Relaxed structures: NbGa

In NbGa, every Nb atom was replaced by Cr, Ni or W. Each began in the structure of NbGa, and the atoms and the lattice relaxed within its symmetry.

NbGa (Cmcm), relaxed in PBEsol:
{"group": "Cmcm", "cell": {"a": 3.508, "b": 9.877, "c": 3.733}, "sites": [["Ga", "4c", 0, 0.4209, 0.25], ["Nb", "4c", 0, 0.1556, 0.25]]}

NbGa (Cmcm), relaxed in HISS:
{"group": "Cmcm", "cell": {"a": 3.516, "b": 9.896, "c": 3.727}, "sites": [["Ga", "4c", 0, 0.4216, 0.25], ["Nb", "4c", 0, 0.1571, 0.25]]}

CrGa (Cmcm), spin-polarized, relaxed in PBEsol:
{"group": "Cmcm", "cell": {"a": 2.575, "b": 9.729, "c": 4.101}, "sites": [["Cr", "4c", 0, 0.1748, 0.25], ["Ga", "4c", 0, 0.4252, 0.25]]}

NiGa (Cmcm), unstable to distortion according to a learned potential, relaxed in PBEsol:
{"group": "Cmcm", "cell": {"a": 2.661, "b": 9.279, "c": 3.985}, "sites": [["Ga", "4c", 0, 0.4099, 0.25], ["Ni", "4c", 0, 0.1541, 0.25]]}

NiGa (Cmcm), unstable to distortion according to a learned potential, relaxed in r2SCAN:
{"group": "Cmcm", "cell": {"a": 2.691, "b": 9.217, "c": 4.001}, "sites": [["Ga", "4c", 0, 0.4091, 0.25], ["Ni", "4c", 0, 0.1516, 0.25]]}

NiGa (Cmcm), unstable to distortion according to a learned potential, relaxed in HISS:
{"group": "Cmcm", "cell": {"a": 2.77, "b": 8.956, "c": 3.987}, "sites": [["Ga", "4c", 0, 0.4014, 0.25], ["Ni", "4c", 0, 0.1381, 0.25]]}

NiGa (Cmcm), unstable to distortion according to a learned potential, relaxed in HSE06:
{"group": "Cmcm", "cell": {"a": 2.773, "b": 9.048, "c": 4.013}, "sites": [["Ga", "4c", 0, 0.4022, 0.25], ["Ni", "4c", 0, 0.1401, 0.25]]}

WGa (Cmcm), unstable to distortion according to a learned potential, relaxed in HISS:
{"group": "Cmcm", "cell": {"a": 2.675, "b": 10.057, "c": 4.446}, "sites": [["Ga", "4c", 0, 0.4372, 0.25], ["W", "4c", 0, 0.1804, 0.25]]}

NiGa (Cmcm), held on the lattice of NbGa, relaxed in PBEsol:
{"group": "Cmcm", "cell": {"a": 3.508, "b": 9.877, "c": 3.733}, "sites": [["Ga", "4c", 0, 0.3686, 0.25], ["Ni", "4c", 0, 0.0828, 0.25]]}

NiGa (Cmcm), held on the lattice of NbGa, relaxed in r2SCAN:
{"group": "Cmcm", "cell": {"a": 3.544, "b": 9.927, "c": 3.746}, "sites": [["Ga", "4c", 0, 0.3905, 0.25], ["Ni", "4c", 0, 0.0901, 0.25]]}

NiGa (Cmcm), held on the lattice of NbGa, relaxed in HISS:
{"group": "Cmcm", "cell": {"a": 3.517, "b": 9.897, "c": 3.727}, "sites": [["Ga", "4c", 0, 0.3926, 0.25], ["Ni", "4c", 0, 0.1037, 0.25]]}

NiGa (Cmcm), held on the lattice of NbGa, relaxed in HSE06:
{"group": "Cmcm", "cell": {"a": 3.521, "b": 9.945, "c": 3.746}, "sites": [["Ga", "4c", 0, 0.3901, 0.25], ["Ni", "4c", 0, 0.1009, 0.25]]}
